Relaxed structures from a DFT study of Si on O's site in HfZrO4 (Cmmm)

They can include metastable forms and reference structures, such as a clean host or a free molecule. Learned potentials proposed many of the starting structures, and made any amorphous part.

A periodic cell (Hf12O47SiZr12), relaxed in DD-RSH-CAM:
72
Lattice="6.855 -6.8707 0 -6.855 -6.8707 0 0 0 -9.7154" pbc="T T T"
O -1.346 -10.344 -9.699
O 2.044 -6.875 -9.703
O 1.295 -3.437 -9.714
Si -5.019 -5.96 -9.296
O 0.422 -12.457 -8.328
Zr -0.027 -10.224 -8.105
O -3.324 -9.004 -8.068
O 3.409 -8.991 -8.131
O -0.085 -8.19 -8.051
Zr 3.412 -6.911 -8.089
O -0.072 -5.583 -8.092
O 3.389 -4.776 -8.095
Zr -0.064 -3.497 -8.104
O -0.101 -1.364 -8.137
Zr -3.019 -6.985 -7.94
O -3.141 -4.739 -7.946
O -1.309 -10.389 -6.495
O 1.334 -10.302 -6.515
Hf 3.461 -10.271 -6.479
Hf -6.737 -6.943 -6.523
O -4.684 -6.906 -6.463
O 2.121 -6.866 -6.472
O 4.812 -6.823 -6.536
O 1.337 -3.462 -6.528
Hf 3.425 -3.473 -6.461
Hf 0.074 -6.833 -6.413
O -1.29 -3.386 -6.433
O -1.989 -6.834 -6.216
O 0.01 -12.432 -4.938
Zr 0.042 -10.325 -4.87
O -3.46 -8.975 -4.861
O 3.457 -8.923 -4.873
O 0.038 -8.229 -4.862
Zr 3.483 -6.837 -4.862
Zr 0.05 -3.443 -4.867
O 0.056 -1.318 -4.927
Zr -3.47 -6.817 -4.767
O 0.047 -5.548 -4.815
O 3.434 -4.752 -4.836
O -3.461 -4.721 -4.844
Hf -0.027 -13.704 -3.312
O -1.326 -10.286 -3.271
O 2.067 -6.887 -3.282
O -1.295 -3.406 -3.3
O 1.324 -10.368 -3.219
Hf -3.429 -10.233 -3.216
Hf 3.453 -10.227 -3.249
O -2.143 -6.9 -3.172
Hf -0.087 -6.943 -3.234
O 4.721 -6.899 -3.241
O -4.825 -6.807 -3.204
O 1.342 -3.452 -3.232
O -3.169 -4.712 -1.763
O -0.05 -1.422 -1.775
O -0.238 -12.467 -1.68
Zr 3.291 -6.883 -1.66
Zr -0.024 -3.55 -1.659
Zr -0.056 -10.392 -1.631
O -3.475 -8.957 -1.581
O 3.39 -8.972 -1.593
O -0.012 -8.243 -1.622
O 0.002 -5.601 -1.621
O 3.392 -4.753 -1.627
Zr -3.552 -6.754 -1.505
Hf -0.292 -0.329 -0.189
O 1.295 -10.229 -0.007
O -2.084 -6.927 -0.014
Hf 0.002 -6.934 -0.021
O 4.634 -6.808 -0.022
Hf -3.461 -3.618 -0.016
Hf 3.387 -3.451 -0.006
O -1.327 -3.414 -0.038

A periodic cell (Hf12O47SiZr12, charge -1, net moment 1 μB), relaxed in DD-RSH-CAM:
72
Lattice="6.855 -6.8707 0 -6.855 -6.8707 0 0 0 -9.7154" pbc="T T T"
O -1.353 -10.27 -9.712
Hf 6.549 -7.093 -9.693
O -2.039 -6.969 -9.706
O 4.597 -6.837 -9.709
Hf -3.401 -3.648 -9.7
O -1.312 -3.414 -9.705
Hf 3.393 -3.436 -9.714
Zr -0.059 -10.387 -8.087
O -3.422 -8.968 -8.099
O 3.368 -8.999 -8.141
O 0.025 -8.234 -8.081
Zr 3.339 -6.897 -8.071
Zr -3.303 -6.825 -8.057
O -0.007 -5.583 -8.1
O 3.405 -4.758 -8.092
Zr -0.026 -3.508 -8.078
O -0.046 -1.377 -8.07
O -0.3 -12.423 -8.025
O -3.027 -4.71 -7.923
O 1.344 -10.378 -6.513
Hf -3.42 -10.272 -6.484
Hf 3.468 -10.242 -6.468
Hf -6.84 -6.867 -6.479
Hf 0.001 -6.897 -6.462
O 2.091 -6.867 -6.455
O 4.73 -6.935 -6.485
O -4.763 -6.836 -6.479
O 1.349 -3.447 -6.508
O -1.323 -10.264 -6.442
O -2.048 -6.891 -6.387
O -1.277 -3.347 -6.42
O -0.022 -12.422 -4.851
Zr 0.057 -10.323 -4.861
O -3.484 -8.974 -4.859
O 0.087 -8.226 -4.859
Zr -3.471 -6.823 -4.868
Zr 3.484 -6.847 -4.858
O 0.056 -5.539 -4.868
O 3.443 -4.752 -4.864
O -3.434 -4.721 -4.859
Zr 0.058 -3.407 -4.856
O 3.423 -8.936 -4.848
O 0.041 -1.313 -4.848
O -2.025 -6.873 -3.392
O -1.328 -10.277 -3.285
O -4.739 -6.857 -3.253
Hf 0.031 -6.879 -3.271
O 2.1 -6.86 -3.254
O -1.283 -3.362 -3.297
O 1.339 -10.371 -3.202
Hf -3.425 -10.297 -3.244
Hf 3.46 -10.258 -3.232
Hf -6.806 -6.869 -3.21
O 4.742 -6.916 -3.233
O 1.345 -3.449 -3.199
O -3.036 -4.718 -1.773
O -0.26 -12.418 -1.665
Zr -3.188 -6.881 -1.687
Zr -0.075 -10.366 -1.637
O -3.385 -8.974 -1.629
O 3.383 -8.999 -1.572
O -0.004 -8.225 -1.649
Zr 3.375 -6.906 -1.647
O -0.031 -5.582 -1.621
O 3.413 -4.76 -1.625
Zr -0.047 -3.501 -1.633
O -0.079 -1.377 -1.629
Si -4.914 -5.98 -0.065
O 1.308 -10.435 -0.017
Hf 0.021 -6.965 -0.001
O 2.056 -6.864 -0.008
O 1.31 -3.435 -0.005

A periodic cell (Hf12O47SiZr12, charge -2), relaxed in DD-RSH-CAM:
72
Lattice="6.855 -6.8707 0 -6.855 -6.8707 0 0 0 -9.7154" pbc="T T T"
O -0.022 -12.362 -8.125
Zr -0.033 -10.184 -8.115
O 3.418 -8.987 -8.099
O -0.018 -8.11 -8.133
Zr -3.294 -6.962 -8.068
Zr 3.372 -6.874 -8.075
O -3.418 -4.795 -8.116
O 3.408 -4.764 -8.111
Zr 0.07 -3.268 -8.137
O -2.974 -9.041 -7.955
O -0.099 -5.472 -7.991
O -0.448 -1.264 -7.953
Hf -0.017 -13.693 -6.501
Hf -3.349 -10.351 -6.478
O 1.373 -10.275 -6.532
O -4.774 -6.901 -6.503
O 2.064 -6.878 -6.491
Hf -0.024 -6.849 -6.477
O 4.694 -6.761 -6.453
Hf -3.381 -3.468 -6.499
O -1.298 -3.447 -6.457
O 1.382 -3.326 -6.522
O -1.249 -10.38 -6.424
O -2.091 -6.883 -6.383
O 0.042 -12.388 -4.868
Zr 0.114 -10.303 -4.866
O -3.409 -9.007 -4.867
O 3.443 -8.993 -4.868
O 0.031 -8.196 -4.868
Zr -3.514 -6.913 -4.867
Zr 3.41 -6.887 -4.867
O 0.066 -5.503 -4.868
O -3.471 -4.774 -4.868
O 3.406 -4.792 -4.867
Zr 0.029 -3.397 -4.867
O -0.023 -1.286 -4.867
O -2.091 -6.882 -3.355
Hf -3.351 -10.351 -3.255
O -1.25 -10.382 -3.313
Hf -0.022 -6.847 -3.26
O 4.694 -6.762 -3.283
O -1.299 -3.445 -3.277
Hf -0.014 -13.692 -3.233
O 1.372 -10.275 -3.201
O -4.773 -6.901 -3.233
O 2.064 -6.877 -3.243
Hf -3.382 -3.468 -3.236
O 1.382 -3.327 -3.212
O -2.963 -9.042 -1.78
O -0.448 -1.261 -1.78
Zr -3.287 -6.962 -1.666
Zr 3.375 -6.874 -1.662
O -0.101 -5.472 -1.743
O -0.027 -12.362 -1.609
Zr -0.04 -10.182 -1.621
O 3.42 -8.987 -1.636
O -0.02 -8.108 -1.602
O -3.415 -4.795 -1.62
O 3.409 -4.765 -1.623
Zr 0.07 -3.266 -1.597
O -1.32 -10.339 -0.008
O 1.326 -10.27 -0.011
Hf -3.468 -10.243 -0.01
Si -5.023 -8.094 -0.016
O 2.054 -6.861 -0.01
O 4.609 -6.866 -0.009
O -2.082 -6.746 -0.008
Hf 6.592 -6.734 -0.009
Hf 0.047 -6.53 -0.01
O 1.236 -4.038 -0.009
Hf -3.419 -3.463 -0.011
O -1.326 -3.374 -0.01

A periodic cell (Hf12O47SiZr12, charge -3, net moment 1 μB), relaxed in DD-RSH-CAM:
72
Lattice="6.855 -6.8707 0 -6.855 -6.8707 0 0 0 -9.7154" pbc="T T T"
Zr 0.109 -3.22 -8.205
O -0.008 -12.352 -8.136
Zr -0.038 -10.172 -8.116
O 3.423 -8.999 -8.105
O -0.02 -8.092 -8.134
Zr -3.321 -7 -8.086
Zr 3.369 -6.891 -8.075
O -3.454 -4.818 -8.107
O 3.423 -4.786 -8.097
O -0.083 -5.454 -7.972
O -0.458 -1.225 -7.961
O -2.958 -9.048 -7.947
Hf -0.018 -13.671 -6.503
Hf -3.371 -10.359 -6.476
O 1.372 -10.259 -6.534
O -4.774 -6.916 -6.501
O 2.063 -6.886 -6.488
Hf -0.033 -6.83 -6.484
Hf -3.362 -3.477 -6.505
O -1.314 -3.418 -6.451
O 1.395 -3.309 -6.489
O -1.249 -10.386 -6.422
O -2.096 -6.876 -6.393
O 4.692 -6.757 -6.448
O 0.062 -12.372 -4.868
Zr 0.119 -10.279 -4.867
O -3.375 -9.003 -4.866
O 3.424 -8.995 -4.868
O 0.024 -8.184 -4.867
Zr -3.505 -6.92 -4.868
Zr 3.402 -6.897 -4.868
O 0.055 -5.495 -4.868
O -3.475 -4.782 -4.868
O 3.402 -4.796 -4.865
Zr 0.022 -3.376 -4.867
O -0.034 -1.258 -4.867
Hf -3.375 -10.355 -3.254
O -1.25 -10.392 -3.317
O -2.093 -6.874 -3.347
Hf -0.03 -6.827 -3.253
O 4.693 -6.758 -3.288
O -1.314 -3.417 -3.285
Hf -0.016 -13.667 -3.232
O 1.369 -10.257 -3.198
O -4.772 -6.915 -3.233
O 2.064 -6.886 -3.245
Hf -3.363 -3.475 -3.232
O 1.395 -3.312 -3.25
O -2.937 -9.048 -1.786
O -0.081 -5.453 -1.76
O -0.456 -1.222 -1.774
Zr -3.308 -6.995 -1.651
Zr 3.372 -6.89 -1.661
O -0.015 -12.35 -1.598
Zr -0.052 -10.167 -1.62
O 3.425 -8.999 -1.63
O -0.023 -8.09 -1.601
O -3.448 -4.818 -1.631
O 3.423 -4.785 -1.635
Zr 0.113 -3.216 -1.527
O -1.326 -10.346 -0.005
O 1.313 -10.253 -0.013
Si -5.027 -8.174 -0.02
O 2.059 -6.879 -0.01
O 4.605 -6.857 -0.009
Hf 6.596 -6.763 -0.01
O -2.07 -6.718 -0.008
Hf 0.051 -6.468 -0.009
O 1.293 -4.13 -0.005
Hf -3.418 -3.498 -0.011
O -1.371 -3.486 -0.01
Hf 3.362 -3.406 -0.008

A periodic cell (Hf12O47SiZr12, charge -4), relaxed in DD-RSH-CAM:
72
Lattice="6.855 -6.8707 0 -6.855 -6.8707 0 0 0 -9.7154" pbc="T T T"
O 1.335 -4.066 -9.713
Zr 0.138 -3.171 -8.212
O -0.022 -12.359 -8.141
Zr -0.035 -10.189 -8.11
O 3.418 -8.996 -8.096
O -0.013 -8.107 -8.12
Zr -3.394 -7.043 -8.117
Zr 3.355 -6.884 -8.068
O -3.472 -4.817 -8.108
O 3.427 -4.782 -8.087
O -0.045 -5.45 -7.986
O -2.952 -9.041 -7.921
O -0.495 -1.217 -7.921
Hf -0.017 -13.65 -6.492
O 1.367 -10.27 -6.519
O -4.793 -6.902 -6.452
O 2.057 -6.883 -6.478
Hf -0.053 -6.812 -6.488
Hf -3.36 -3.489 -6.503
Hf 3.473 -3.49 -6.465
O 1.401 -3.301 -6.454
O -1.251 -10.385 -6.418
O -2.094 -6.854 -6.408
O 4.678 -6.747 -6.439
O -1.325 -3.42 -6.444
O 0.027 -12.356 -4.862
Zr 0.1 -10.259 -4.86
O -3.355 -8.999 -4.859
O 3.42 -8.998 -4.861
O 0.013 -8.174 -4.86
Zr -3.467 -6.915 -4.861
Zr 3.403 -6.905 -4.859
O 0.048 -5.491 -4.861
O -3.467 -4.776 -4.86
O 3.402 -4.796 -4.857
Zr 0.003 -3.368 -4.859
O -0.059 -1.252 -4.861
O -1.251 -10.388 -3.302
O -4.792 -6.903 -3.266
O -2.094 -6.853 -3.312
O 4.678 -6.75 -3.28
O -1.325 -3.42 -3.277
O 1.401 -3.304 -3.27
Hf -0.018 -13.648 -3.232
O 1.366 -10.269 -3.2
O 2.057 -6.883 -3.242
Hf -0.053 -6.81 -3.232
Hf -3.36 -3.487 -3.217
Hf 3.471 -3.487 -3.249
O -2.941 -9.038 -1.797
O -0.488 -1.216 -1.801
Zr 3.352 -6.883 -1.651
O -0.041 -5.451 -1.731
O -0.023 -12.359 -1.58
Zr -0.039 -10.187 -1.61
O 3.419 -8.995 -1.624
O -0.011 -8.106 -1.6
Zr -3.389 -7.04 -1.604
O -3.47 -4.817 -1.613
O 3.427 -4.782 -1.631
Zr 0.143 -3.169 -1.504
O -1.314 -10.323 -0.001
O 1.322 -10.261 -0.003
Si -5.054 -8.214 -0.005
O 2.053 -6.873 -0.001
O 4.596 -6.866 -0.003
Hf 6.585 -6.846 -0.004
O -2.053 -6.701 -0.002
Hf 0.012 -6.505 -0.001
Hf -3.398 -3.507 -0.002
O -1.356 -3.482 -0.003
Hf 3.371 -3.378 -0.001

A periodic cell (Hf12O47SiZr12, charge +2, net moment 2 μB), relaxed in DD-RSH-CAM:
72
Lattice="6.855 -6.8707 0 -6.855 -6.8707 0 0 0 -9.7154" pbc="T T T"
O 1.424 -10.633 -9.683
O -1.309 -10.332 -9.703
O -2.094 -6.925 -9.657
Si -5.005 -5.36 -9.159
O 0.404 -12.421 -8.264
O -3.706 -4.808 -8.196
O -3.359 -9.064 -8.06
O 3.432 -8.985 -8.104
O -0.029 -8.202 -8.078
Zr 3.417 -6.85 -8.093
O -0.001 -5.567 -8.101
O 3.413 -4.787 -8.113
Zr 0.047 -3.49 -8.096
O -0.004 -1.354 -8.132
Zr -0.122 -10.19 -8.04
Zr -3.152 -7.104 -7.942
O -1.337 -10.391 -6.487
O 1.303 -10.292 -6.513
Hf 3.399 -10.285 -6.471
Hf -6.753 -6.958 -6.482
O -4.692 -6.938 -6.481
O 2.129 -6.867 -6.479
O 4.816 -6.833 -6.539
O -1.359 -3.507 -6.533
O 1.319 -3.472 -6.479
Hf 0.076 -6.831 -6.421
Hf 3.389 -3.54 -6.435
O -2.015 -6.806 -6.345
O 0.012 -12.443 -4.917
Zr 0.042 -10.339 -4.864
O -3.419 -8.993 -4.886
O 3.432 -8.991 -4.91
O 0.003 -8.236 -4.875
Zr 3.487 -6.873 -4.868
O -3.459 -4.754 -4.879
Zr -0.054 -3.478 -4.873
O -0.003 -1.352 -4.913
O 0.016 -5.564 -4.817
O 3.44 -4.781 -4.827
Zr -3.434 -6.869 -4.734
O -1.325 -10.313 -3.258
O 2.079 -6.886 -3.29
Hf 6.839 -6.863 -3.293
Hf -3.433 -3.463 -3.266
O 1.323 -3.451 -3.283
O -1.326 -3.449 -3.259
O 1.313 -10.367 -3.229
Hf -3.443 -10.228 -3.238
Hf -0.082 -6.959 -3.232
O -2.126 -6.885 -3.179
O 4.736 -6.891 -3.249
O -4.82 -6.818 -3.236
Zr -0.084 -10.384 -1.673
O 3.403 -8.915 -1.684
Zr 3.314 -6.796 -1.689
Zr 0.057 -3.532 -1.682
O -0.014 -1.408 -1.708
O -0.153 -12.465 -1.645
O -3.46 -8.988 -1.604
O 0.035 -8.269 -1.583
O 0.012 -5.592 -1.628
O 3.425 -4.744 -1.637
O -3.336 -4.648 -1.613
Zr -3.628 -6.775 -1.422
Hf 3.602 -10.082 -0.109
Hf -0.174 -0.24 -0.136
Hf -0.008 -6.884 -0.021
O 2.078 -6.894 -0.004
O 4.71 -6.913 -0.028
O 1.337 -3.465 -0.017
O -1.278 -3.401 -0.015
Hf 3.412 -3.432 -0.035

A periodic cell (Hf12O47SiZr12, charge -4), relaxed in DD-RSH-CAM:
72
Lattice="6.855 -6.8707 0 -6.855 -6.8707 0 0 0 -9.7154" pbc="T T T"
Si -5.094 -8.304 -9.71
Zr -3.401 -7 -8.168
Zr 0.117 -3.23 -8.194
O -0.002 -12.354 -8.132
Zr -0.041 -10.155 -8.108
O 3.425 -8.99 -8.102
O 0.013 -8.1 -8.111
Zr 3.368 -6.9 -8.063
O -3.441 -4.781 -8.073
O 3.413 -4.788 -8.086
O -2.96 -9.052 -7.947
O -0.078 -5.436 -7.936
O -0.469 -1.226 -7.948
Hf -0.009 -13.676 -6.494
Hf -3.379 -10.334 -6.48
O 1.367 -10.256 -6.519
O -4.791 -6.903 -6.474
O 2.059 -6.878 -6.481
Hf -0.068 -6.835 -6.481
Hf -3.362 -3.457 -6.495
O 1.389 -3.308 -6.469
O -1.253 -10.381 -6.421
O -2.1 -6.841 -6.401
O 4.689 -6.755 -6.439
O -1.315 -3.403 -6.437
O 0.037 -12.367 -4.86
Zr 0.11 -10.283 -4.86
O -3.371 -8.992 -4.859
O 3.42 -8.973 -4.86
O 0.004 -8.191 -4.86
Zr -3.471 -6.902 -4.86
Zr 3.389 -6.87 -4.86
O 0.056 -5.493 -4.859
O -3.478 -4.759 -4.859
O 3.401 -4.781 -4.859
Zr 0.015 -3.385 -4.861
O -0.041 -1.26 -4.86
O -1.253 -10.381 -3.299
O -2.102 -6.843 -3.317
O 4.689 -6.757 -3.28
O -1.315 -3.403 -3.281
Hf -0.01 -13.675 -3.229
Hf -3.38 -10.335 -3.241
O 1.366 -10.255 -3.201
O -4.792 -6.906 -3.243
O 2.058 -6.878 -3.239
Hf -0.07 -6.835 -3.241
Hf -3.363 -3.459 -3.224
O 1.389 -3.307 -3.248
O -2.955 -9.054 -1.771
O -0.081 -5.437 -1.785
O -0.464 -1.224 -1.771
Zr 3.365 -6.899 -1.657
O -0.005 -12.353 -1.589
Zr -0.044 -10.154 -1.612
O 3.424 -8.99 -1.618
O 0.014 -8.099 -1.608
Zr -3.403 -7.005 -1.55
O -3.441 -4.783 -1.647
O 3.412 -4.788 -1.635
Zr 0.115 -3.229 -1.526
O -1.321 -10.34 -0.001
O 1.317 -10.259 -0.003
O 2.07 -6.888 -0.002
O -1.973 -6.758 -0.003
O 4.613 -6.834 -0.003
Hf 6.601 -6.765 -0.004
Hf 0.066 -6.402 -0.004
O 1.231 -4.227 -0.006
Hf -3.423 -3.535 -0.003
O -1.37 -3.476 -0.004
Hf 3.357 -3.423 -0.001

A periodic cell (Hf12O47SiZr12, charge +3, atomic moments summing to 0.6 μB), relaxed in r2SCAN:
72
Lattice="6.855 -6.8707 0 -6.855 -6.8707 0 0 0 -9.7154" pbc="T T T"
O -1.345 -3.407 -9.71
O 1.414 -3.079 -9.662
Si -5.046 -8.336 -9.081
O -3.658 -8.928 -8.228
O 0.334 -1.324 -8.186
O 0.011 -12.397 -8.137
Zr 0.03 -10.261 -8.094
O 3.41 -8.965 -8.106
O -0.027 -8.167 -8.103
Zr 3.401 -6.889 -8.084
O -0.055 -5.559 -8.083
O 3.416 -4.753 -8.101
O -3.402 -4.699 -8.093
Zr -3.102 -6.675 -7.985
Zr -0.15 -3.553 -8.034
Hf 0.078 -13.647 -6.47
O 1.318 -10.272 -6.468
O -1.391 -10.237 -6.53
O 2.119 -6.873 -6.463
O 4.832 -6.904 -6.54
O -4.715 -6.808 -6.511
Hf 3.387 -3.465 -6.46
O -1.375 -3.364 -6.466
O 1.311 -3.446 -6.52
Hf 3.371 -10.233 -6.44
Hf 0.077 -6.91 -6.424
O -2.004 -6.945 -6.325
O -0.003 -12.388 -4.888
Zr -0.078 -10.26 -4.865
O -3.474 -8.994 -4.877
Zr -3.488 -6.878 -4.851
Zr 3.521 -6.873 -4.87
O 0.015 -5.51 -4.878
O -3.431 -4.754 -4.886
O 3.43 -4.743 -4.887
Zr 0.029 -3.398 -4.856
O 0.028 -1.285 -4.899
O 3.434 -8.976 -4.824
O 0.027 -8.169 -4.811
Hf -3.445 -10.277 -3.259
O 1.334 -10.295 -3.288
O 2.084 -6.851 -3.299
Hf -3.452 -3.497 -3.253
Hf 0.001 -0.001 -3.276
O -1.361 -10.288 -3.222
O -4.787 -6.911 -3.219
O -2.087 -6.864 -3.216
Hf 0.011 -6.778 -3.245
O 4.773 -6.837 -3.226
O -1.355 -3.443 -3.248
O 1.328 -3.377 -3.222
O 0.083 -12.363 -1.665
Zr 0.066 -10.219 -1.669
Zr -3.38 -6.911 -1.669
Zr 3.332 -6.937 -1.68
O 3.377 -4.8 -1.677
Zr -0.074 -3.361 -1.661
O -3.393 -9.021 -1.571
O 3.415 -9.006 -1.649
O 0.022 -8.144 -1.64
O 0.039 -5.483 -1.583
O -3.5 -4.797 -1.578
O -0.13 -1.27 -1.638
Hf -0.193 -13.54 -0.112
Hf 3.579 -3.645 -0.085
O -1.307 -10.345 -0.024
O 1.35 -10.256 -0.004
Hf 3.408 -10.276 -0.02
Hf 0.013 -6.868 -0.024
O 2.065 -6.85 -0.002
O -2.096 -6.847 -0.027
O 4.715 -6.839 -0.027

A periodic cell (Hf12O47SiZr12, charge +1, atomic moments summing to 0.6 μB), relaxed in r2SCAN:
72
Lattice="6.855 -6.8707 0 -6.855 -6.8707 0 0 0 -9.7154" pbc="T T T"
O -2.048 -6.834 -9.713
O 2.06 -6.836 -9.698
O 1.297 -3.558 -9.712
O -1.379 -3.358 -9.704
Si -4.8 -8.015 -9.055
O 0.487 -1.323 -8.293
O 3.464 -4.705 -8.156
O -0.055 -12.42 -8.146
Zr -0.034 -10.274 -8.122
O 3.375 -8.915 -8.105
O -0.016 -8.178 -8.094
Zr 3.448 -6.8 -8.094
O -3.374 -4.628 -8.081
Zr -0.068 -3.554 -8.099
O -3.642 -8.865 -8.032
O -0.187 -5.592 -8.042
Zr -2.979 -6.55 -7.913
O 1.329 -10.282 -6.514
O -1.37 -10.246 -6.502
O 2.129 -6.851 -6.483
O 4.858 -6.929 -6.536
Hf -6.713 -6.795 -6.488
O -4.67 -6.745 -6.482
O 1.314 -3.494 -6.519
Hf 3.406 -3.453 -6.501
O -1.359 -3.32 -6.494
Hf 3.395 -10.177 -6.443
Hf 0.096 -6.938 -6.41
O -1.966 -6.981 -6.231
O 3.445 -4.787 -4.951
O 0.033 -12.419 -4.915
Zr 0.002 -10.287 -4.875
O -3.498 -9.011 -4.876
Zr 3.508 -6.89 -4.87
O 0.012 -5.527 -4.877
O -3.432 -4.746 -4.897
Zr 0.007 -3.425 -4.868
O 0.046 -1.299 -4.914
O 3.409 -8.971 -4.802
O 0.057 -8.197 -4.798
Zr -3.46 -6.908 -4.745
O -1.337 -10.393 -3.304
O 2.067 -6.818 -3.304
O -1.363 -3.456 -3.262
Hf 3.417 -3.506 -3.304
Hf -0.009 -0.02 -3.289
O 1.327 -10.318 -3.247
O -4.826 -6.898 -3.189
O -2.116 -6.826 -3.169
Hf -0.078 -6.795 -3.235
O 4.762 -6.829 -3.228
Hf -3.454 -3.551 -3.217
O 1.323 -3.411 -3.231
O -3.19 -9.035 -1.832
O 0.001 -12.37 -1.677
Zr -0.047 -10.23 -1.663
O 3.389 -8.976 -1.666
Zr 3.294 -6.872 -1.678
O 0.021 -8.158 -1.637
O -0.007 -5.523 -1.605
O -3.487 -4.774 -1.551
O 3.378 -4.77 -1.635
Zr -0.059 -3.404 -1.631
O -0.1 -1.293 -1.648
Zr -3.562 -7.006 -1.455
Hf -3.469 -10.229 -0.129
Hf 6.654 -6.695 -0.135
O -1.381 -10.253 -0.014
O 1.302 -10.284 -0.022
Hf 3.374 -10.22 -0.033
Hf 0.016 -6.868 -0.023
O 4.713 -6.914 -0.043

A periodic cell (Hf12O47SiZr12, charge -1, atomic moments summing to 0.6 μB), relaxed in r2SCAN:
72
Lattice="6.855 -6.8707 0 -6.855 -6.8707 0 0 0 -9.7154" pbc="T T T"
O 1.321 -10.434 -9.694
O 2.047 -6.855 -9.703
O 1.32 -3.439 -9.707
Si -4.926 -5.948 -9.63
O 3.377 -9.009 -8.152
O -0.254 -12.427 -8.065
Zr -0.085 -10.361 -8.076
O -3.392 -8.985 -8.086
O -0.002 -8.223 -8.06
Zr 3.382 -6.911 -8.071
O -0.04 -5.59 -8.097
O 3.425 -4.761 -8.091
Zr -0.059 -3.502 -8.083
O -0.059 -1.37 -8.087
Zr -3.192 -6.89 -8.04
O -3.021 -4.719 -7.942
O 1.358 -10.38 -6.524
Hf -3.426 -10.299 -6.472
Hf 3.459 -10.256 -6.486
Hf -6.809 -6.87 -6.506
O -4.757 -6.85 -6.479
O 2.086 -6.855 -6.462
O 4.765 -6.923 -6.483
O 1.36 -3.457 -6.527
O -1.344 -10.276 -6.42
Hf 0.03 -6.875 -6.443
O -1.3 -3.341 -6.409
O -2.013 -6.876 -6.313
O -0.034 -12.427 -4.868
Zr 0.076 -10.323 -4.854
O -3.498 -8.975 -4.857
O 3.411 -8.939 -4.871
O 0.091 -8.221 -4.857
Zr 3.478 -6.842 -4.858
O -3.433 -4.714 -4.855
Zr 0.074 -3.409 -4.859
O 0.052 -1.308 -4.872
Zr -3.481 -6.82 -4.843
O 0.049 -5.542 -4.844
O 3.441 -4.745 -4.849
O -1.335 -10.259 -3.28
O -2.044 -6.903 -3.32
Hf -0.008 -6.899 -3.251
O 2.071 -6.863 -3.267
O -1.291 -3.322 -3.302
O 1.366 -10.388 -3.194
Hf -3.417 -10.267 -3.229
Hf 3.47 -10.236 -3.248
Hf -6.851 -6.87 -3.244
O 4.745 -6.948 -3.229
O -4.793 -6.823 -3.223
O 1.367 -3.454 -3.201
O -3.009 -4.708 -1.798
O -0.301 -12.434 -1.685
Zr -0.061 -10.387 -1.629
O -3.432 -8.973 -1.614
O 3.357 -9.007 -1.567
O 0.037 -8.236 -1.637
Zr 3.335 -6.901 -1.645
Zr -3.338 -6.822 -1.636
O -0.008 -5.591 -1.613
O 3.415 -4.757 -1.625
Zr -0.031 -3.512 -1.638
O -0.017 -1.371 -1.649
O -1.373 -10.259 -0.006
Hf 6.582 -7.089 -0.027
O -2.019 -6.986 -0.016
Hf 0.02 -6.971 0
O 4.627 -6.844 -0.012
Hf -3.407 -3.657 -0.019
O -1.335 -3.394 -0.013
Hf 3.387 -3.441 -0.003

A periodic cell (Hf12O47SiZr12, charge -1, atomic moments summing to 0.6 μB), relaxed in r2SCAN:
72
Lattice="6.855 -6.8707 0 -6.855 -6.8707 0 0 0 -9.7154" pbc="T T T"
O -1.334 -10.348 -9.702
Hf 3.387 -10.301 -9.714
Hf -3.405 -10.084 -9.697
O 4.627 -6.898 -9.705
O -2.02 -6.756 -9.698
Hf 6.581 -6.652 -9.691
O -1.372 -3.483 -9.71
O -0.016 -12.371 -8.067
Zr -0.031 -10.23 -8.077
O 3.415 -8.985 -8.091
O -0.008 -8.15 -8.102
Zr -3.337 -6.917 -8.077
Zr 3.335 -6.84 -8.071
O 0.037 -5.506 -8.078
O -3.434 -4.768 -8.101
O 3.357 -4.734 -8.148
Zr -0.061 -3.355 -8.086
O -0.303 -1.309 -8.031
O -3.011 -9.033 -7.919
O 1.367 -10.288 -6.515
Hf -6.85 -6.873 -6.474
O -4.792 -6.92 -6.489
Hf -0.008 -6.842 -6.465
O 4.745 -6.792 -6.488
Hf -3.417 -3.474 -6.487
Hf 3.47 -3.504 -6.468
O 1.366 -3.353 -6.521
O -1.291 -10.419 -6.413
O 2.071 -6.878 -6.449
O -2.043 -6.84 -6.393
O -1.335 -3.484 -6.434
Zr 0.074 -10.332 -4.856
O -3.432 -9.027 -4.858
O 3.441 -8.997 -4.867
O 0.05 -8.199 -4.871
Zr -3.481 -6.921 -4.871
Zr 3.478 -6.899 -4.858
O 0.091 -5.52 -4.859
O -3.497 -4.766 -4.858
Zr 0.076 -3.419 -4.862
O 0.052 -12.434 -4.846
O 3.411 -4.802 -4.846
O -0.035 -1.314 -4.849
O -2.014 -6.865 -3.399
O -1.299 -10.401 -3.307
Hf 0.029 -6.865 -3.272
O 2.086 -6.887 -3.255
O -1.343 -3.465 -3.295
O 1.361 -10.284 -3.189
Hf -6.81 -6.87 -3.212
O -4.759 -6.892 -3.235
O 4.764 -6.82 -3.233
Hf 3.46 -3.487 -3.229
Hf -3.426 -3.443 -3.243
O 1.358 -3.362 -3.192
O -3.016 -9.025 -1.775
Zr -3.195 -6.857 -1.673
O 0 -5.518 -1.654
O -0.255 -1.313 -1.652
O -0.061 -12.371 -1.629
Zr -0.058 -10.239 -1.633
O 3.425 -8.981 -1.625
O -0.039 -8.151 -1.618
Zr 3.381 -6.83 -1.645
O -3.391 -4.758 -1.629
O 3.376 -4.733 -1.563
Zr -0.084 -3.379 -1.639
Si -4.926 -7.793 -0.081
O 1.32 -10.303 -0.008
O 2.046 -6.886 -0.013
Hf 0.019 -6.77 0
O 1.322 -3.304 -0.021
